Relaxed structures: Pb4Cd2Se5Te

One point defect at a time was put into Pb4Cd2Se5Te: Pb-on-Se antisite (site 1 of 3); Cd vacancy; Pb vacancy (site 2 of 2). The perfect cell has 36 atoms. Its lattice was held, and the atoms relaxed.

Pb4Cd2Se5Te (P-3m1), relaxed in r2SCAN+rVV10:
{"group": "P-3m1", "cell": {"a": 4.272, "c": 20.926}, "sites": [["Cd", "2d", "1/3", "2/3", 0.417], ["Pb", "2c", 0, 0, 0.2587], ["Pb", "2d", "1/3", "2/3", 0.9137], ["Se", "1a", 0, 0, 0], ["Se", "2d", "1/3", "2/3", 0.1725], ["Se", "2d", "1/3", "2/3", 0.6545], ["Te", "1b", 0, 0, 0.5]]}

A neutral Pb-on-Se antisite (site 1 of 3) in Pb4Cd2Se5Te (P-3m1), 36-atom cell, spin-polarized, relaxed in r2SCAN:
{"group": "P31m", "cell": {"a": 7.443, "c": 21.056}, "sites": [["Cd", "1a", 0, 0, 0.412], ["Cd", "2b", "1/3", "2/3", 0.4181], ["Cd", "3c", 0, 0.3599, 0.5838], ["Pb", "1a", 0, 0, 0.6405], ["Pb", "1a", 0, 0, 0.9151], ["Pb", "2b", "1/3", "2/3", 0.9139], ["Pb", "3c", 0, 0.334, 0.0862], ["Pb", "3c", 0, 0.6636, 0.7414], ["Pb", "3c", 0, 0.6665, 0.2579], ["Se", "1a", 0, 0, 0.1718], ["Se", "2b", "1/3", "2/3", 0.1723], ["Se", "2b", "1/3", "2/3", 0.6626], ["Se", "3c", 0, 0.3319, 0.3447], ["Se", "3c", 0, 0.3474, 0.8287], ["Se", "3c", 0, 0.6733, 0.0005], ["Te", "3c", 0, 0.6678, 0.4993]]}

A neutral Pb-on-Se antisite (site 1 of 3) in Pb4Cd2Se5Te (P-3m1), 36-atom cell, spin-polarized, relaxed in PBEsol:
{"group": "P31m", "cell": {"a": 7.359, "c": 20.768}, "sites": [["Cd", "1a", 0, 0, 0.4121], ["Cd", "2b", "1/3", "2/3", 0.4177], ["Cd", "3c", 0, 0.3615, 0.5831], ["Pb", "1a", 0, 0, 0.6411], ["Pb", "1a", 0, 0, 0.9134], ["Pb", "2b", "1/3", "2/3", 0.9148], ["Pb", "3c", 0, 0.3347, 0.0864], ["Pb", "3c", 0, 0.6673, 0.2583], ["Pb", "3c", 0, 0.6675, 0.7414], ["Se", "1a", 0, 0, 0.1724], ["Se", "2b", "1/3", "2/3", 0.1729], ["Se", "2b", "1/3", "2/3", 0.6603], ["Se", "3c", 0, 0.3328, 0.3455], ["Se", "3c", 0, 0.3442, 0.8285], ["Se", "3c", 0, 0.6718, 0.0007], ["Te", "3c", 0, 0.671, 0.4993]]}

A neutral Pb-on-Se antisite (site 1 of 3) in Pb4Cd2Se5Te (P-3m1), 36-atom cell, spin-polarized, relaxed in r2SCAN+rVV10:
{"group": "P31m", "cell": {"a": 7.399, "c": 20.926}, "sites": [["Cd", "1a", 0, 0, 0.4129], ["Cd", "2b", "1/3", "2/3", 0.4174], ["Cd", "3c", 0, 0.3594, 0.5834], ["Pb", "1a", 0, 0, 0.6422], ["Pb", "1a", 0, 0, 0.9136], ["Pb", "2b", "1/3", "2/3", 0.9143], ["Pb", "3c", 0, 0.3343, 0.0861], ["Pb", "3c", 0, 0.6669, 0.258], ["Pb", "3c", 0, 0.6676, 0.7412], ["Se", "1a", 0, 0, 0.1721], ["Se", "2b", "1/3", "2/3", 0.1728], ["Se", "2b", "1/3", "2/3", 0.6611], ["Se", "3c", 0, 0.3324, 0.3452], ["Se", "3c", 0, 0.345, 0.8286], ["Se", "3c", 0, 0.6721, 0.0007], ["Te", "3c", 0, 0.6691, 0.4994]]}

A neutral Cd vacancy in Pb4Cd2Se5Te (P-3m1), 36-atom cell, relaxed in r2SCAN:
{"group": "P31m", "cell": {"a": 7.443, "c": 21.056}, "sites": [["Cd", "2b", "1/3", "2/3", 0.584], ["Cd", "3c", 0, 0.6621, 0.4183], ["Pb", "1a", 0, 0, 0.0845], ["Pb", "2b", "1/3", "2/3", 0.0848], ["Pb", "3c", 0, 0.3311, 0.7364], ["Pb", "3c", 0, 0.333, 0.2584], ["Pb", "3c", 0, 0.6675, 0.911], ["Se", "1a", 0, 0, 0.3486], ["Se", "1a", 0, 0, 0.833], ["Se", "2b", "1/3", "2/3", 0.3442], ["Se", "2b", "1/3", "2/3", 0.8277], ["Se", "3c", 0, 0.3324, 0.0019], ["Se", "3c", 0, 0.6501, 0.657], ["Se", "3c", 0, 0.6658, 0.1741], ["Te", "3c", 0, 0.3418, 0.4995]]}

A neutral Cd vacancy in Pb4Cd2Se5Te (P-3m1), 36-atom cell, relaxed in PBEsol:
{"group": "P31m", "cell": {"a": 7.359, "c": 20.768}, "sites": [["Cd", "2b", "1/3", "2/3", 0.5842], ["Cd", "3c", 0, 0.6608, 0.4193], ["Pb", "1a", 0, 0, 0.0852], ["Pb", "2b", "1/3", "2/3", 0.0852], ["Pb", "3c", 0, 0.3312, 0.7361], ["Pb", "3c", 0, 0.332, 0.2595], ["Pb", "3c", 0, 0.6673, 0.911], ["Se", "1a", 0, 0, 0.3492], ["Se", "1a", 0, 0, 0.8305], ["Se", "2b", "1/3", "2/3", 0.3453], ["Se", "2b", "1/3", "2/3", 0.8267], ["Se", "3c", 0, 0.3331, 0.0011], ["Se", "3c", 0, 0.6539, 0.6552], ["Se", "3c", 0, 0.6662, 0.1741], ["Te", "3c", 0, 0.3382, 0.5001]]}

A neutral Cd vacancy in Pb4Cd2Se5Te (P-3m1), 36-atom cell, relaxed in r2SCAN+rVV10:
{"group": "P31m", "cell": {"a": 7.399, "c": 20.926}, "sites": [["Cd", "2b", "1/3", "2/3", 0.5839], ["Cd", "3c", 0, 0.6601, 0.419], ["Pb", "1a", 0, 0, 0.0849], ["Pb", "2b", "1/3", "2/3", 0.085], ["Pb", "3c", 0, 0.3311, 0.7361], ["Pb", "3c", 0, 0.3319, 0.259], ["Pb", "3c", 0, 0.6672, 0.9109], ["Se", "1a", 0, 0, 0.3484], ["Se", "1a", 0, 0, 0.8316], ["Se", "2b", "1/3", "2/3", 0.3448], ["Se", "2b", "1/3", "2/3", 0.8272], ["Se", "3c", 0, 0.3327, 0.0014], ["Se", "3c", 0, 0.6531, 0.6561], ["Se", "3c", 0, 0.666, 0.174], ["Te", "3c", 0, 0.3371, 0.5003]]}

A neutral Pb vacancy (site 2 of 2) in Pb4Cd2Se5Te (P-3m1), 36-atom cell, relaxed in r2SCAN:
{"group": "P31m", "cell": {"a": 7.443, "c": 21.056}, "sites": [["Cd", "1a", 0, 0, 0.4141], ["Cd", "2b", "1/3", "2/3", 0.4137], ["Cd", "3c", 0, 0.3317, 0.5883], ["Pb", "2b", "1/3", "2/3", 0.9138], ["Pb", "3c", 0, 0.3337, 0.0792], ["Pb", "3c", 0, 0.6643, 0.7476], ["Pb", "3c", 0, 0.6678, 0.2546], ["Se", "1a", 0, 0, 0.177], ["Se", "1a", 0, 0, 0.6525], ["Se", "2b", "1/3", "2/3", 0.1728], ["Se", "2b", "1/3", "2/3", 0.6548], ["Se", "3c", 0, 0.3322, 0.3468], ["Se", "3c", 0, 0.3398, 0.8266], ["Se", "3c", 0, 0.6576, 0.0007], ["Te", "3c", 0, 0.6652, 0.5004]]}

A neutral Pb vacancy (site 2 of 2) in Pb4Cd2Se5Te (P-3m1), 36-atom cell, relaxed in PBEsol:
{"group": "P31m", "cell": {"a": 7.359, "c": 20.768}, "sites": [["Cd", "1a", 0, 0, 0.4147], ["Cd", "2b", "1/3", "2/3", 0.4143], ["Cd", "3c", 0, 0.3317, 0.5878], ["Pb", "2b", "1/3", "2/3", 0.9138], ["Pb", "3c", 0, 0.3337, 0.08], ["Pb", "3c", 0, 0.664, 0.7466], ["Pb", "3c", 0, 0.6676, 0.2556], ["Se", "1a", 0, 0, 0.176], ["Se", "1a", 0, 0, 0.6528], ["Se", "2b", "1/3", "2/3", 0.1728], ["Se", "2b", "1/3", "2/3", 0.6541], ["Se", "3c", 0, 0.3326, 0.347], ["Se", "3c", 0, 0.3379, 0.8266], ["Se", "3c", 0, 0.6598, 0.0002], ["Te", "3c", 0, 0.6657, 0.5005]]}

A neutral Pb vacancy (site 2 of 2) in Pb4Cd2Se5Te (P-3m1), 36-atom cell, relaxed in r2SCAN+rVV10:
{"group": "P31m", "cell": {"a": 7.399, "c": 20.926}, "sites": [["Cd", "1a", 0, 0, 0.4144], ["Cd", "2b", "1/3", "2/3", 0.414], ["Cd", "3c", 0, 0.3317, 0.5882], ["Pb", "2b", "1/3", "2/3", 0.9138], ["Pb", "3c", 0, 0.3344, 0.0792], ["Pb", "3c", 0, 0.664, 0.7476], ["Pb", "3c", 0, 0.6678, 0.2548], ["Se", "1a", 0, 0, 0.1757], ["Se", "1a", 0, 0, 0.6534], ["Se", "2b", "1/3", "2/3", 0.1726], ["Se", "2b", "1/3", "2/3", 0.6549], ["Se", "3c", 0, 0.3325, 0.3465], ["Se", "3c", 0, 0.3372, 0.8272], ["Se", "3c", 0, 0.6611, 0.9998], ["Te", "3c", 0, 0.6654, 0.5006]]}
